Relaxed structures: Mn2PdAu3

In Mn2PdAu3, every Pd atom was replaced by Ni, Cu or Zn. Each began in the structure of Mn2PdAu3, and the atoms and the lattice relaxed within its symmetry.

Mn2NiAu3 (Cmmm), held on the lattice of Mn2PdAu3, spin-polarized, relaxed in PBEsol (VASP):
{"group": "Cmmm", "cell": {"a": 3.954, "b": 12.025, "c": 3.92}, "sites": [["Au", "2c", 0, 0.5, 0.5], ["Au", "4j", 0, 0.165, 0.5], ["Mn", "4i", 0, 0.3375, 0], ["Ni", "2a", 0, 0, 0]]}
